Relaxed structures: Hf3VS8

Biaxial strain was applied to Hf3VS8 in the (0001) plane. Positive strain is tensile. The atoms and the rest of the lattice relaxed, so that the only stress is the imposed one.

Hf3VS8 (P-3m1), spin-polarized, unstable to distortion according to a learned potential, relaxed in rVV10:
{"group": "P-3m1", "cell": {"a": 3.598, "c": 23.098}, "sites": [["Hf", "1b", 0, 0, 0.5], ["Hf", "2c", 0, 0, 0.2446], ["S", "2d", "1/3", "2/3", 0.0567], ["S", "2d", "1/3", "2/3", 0.3089], ["S", "2d", "1/3", "2/3", 0.5643], ["S", "2d", "1/3", "2/3", 0.8197], ["V", "1a", 0, 0, 0]]}

Hf3VS8 (P-3m1), -2% biaxial strain in the (0001) plane, spin-polarized, relaxed in rVV10:
{"group": "P-3m1", "cell": {"a": 3.526, "c": 23.379}, "sites": [["Hf", "1b", 0, 0, 0.5], ["Hf", "2c", 0, 0, 0.2452], ["S", "2d", "1/3", "2/3", 0.0575], ["S", "2d", "1/3", "2/3", 0.3101], ["S", "2d", "1/3", "2/3", 0.5649], ["S", "2d", "1/3", "2/3", 0.8197], ["V", "1a", 0, 0, 0]]}

Hf3VS8 (P-3m1), -1% biaxial strain in the (0001) plane, spin-polarized, relaxed in rVV10:
{"group": "P-3m1", "cell": {"a": 3.562, "c": 23.254}, "sites": [["Hf", "1b", 0, 0, 0.5], ["Hf", "2c", 0, 0, 0.245], ["S", "2d", "1/3", "2/3", 0.0571], ["S", "2d", "1/3", "2/3", 0.3096], ["S", "2d", "1/3", "2/3", 0.5646], ["S", "2d", "1/3", "2/3", 0.8196], ["V", "1a", 0, 0, 0]]}

Hf3VS8 (P-3m1), +1% biaxial strain in the (0001) plane, spin-polarized, relaxed in rVV10:
{"group": "P-3m1", "cell": {"a": 3.634, "c": 22.945}, "sites": [["Hf", "1b", 0, 0, 0.5], ["Hf", "2c", 0, 0, 0.2441], ["S", "2d", "1/3", "2/3", 0.0562], ["S", "2d", "1/3", "2/3", 0.3082], ["S", "2d", "1/3", "2/3", 0.564], ["S", "2d", "1/3", "2/3", 0.8199], ["V", "1a", 0, 0, 0]]}

Hf3VS8 (P-3m1), +2% biaxial strain in the (0001) plane, spin-polarized, relaxed in rVV10:
{"group": "P-3m1", "cell": {"a": 3.67, "c": 22.798}, "sites": [["Hf", "1b", 0, 0, 0.5], ["Hf", "2c", 0, 0, 0.2438], ["S", "2d", "1/3", "2/3", 0.0557], ["S", "2d", "1/3", "2/3", 0.3076], ["S", "2d", "1/3", "2/3", 0.5638], ["S", "2d", "1/3", "2/3", 0.8199], ["V", "1a", 0, 0, 0]]}

Hf3VS8 (P-3m1), +2% biaxial strain in the (0001) plane, other dimensions held, spin-polarized, relaxed in rVV10:
{"group": "P-3m1", "cell": {"a": 3.67, "c": 23.098}, "sites": [["Hf", "1b", 0, 0, 0.5], ["Hf", "2c", 0, 0, 0.2437], ["S", "2d", "1/3", "2/3", 0.0551], ["S", "2d", "1/3", "2/3", 0.3068], ["S", "2d", "1/3", "2/3", 0.563], ["S", "2d", "1/3", "2/3", 0.8193], ["V", "1a", 0, 0, 0]]}
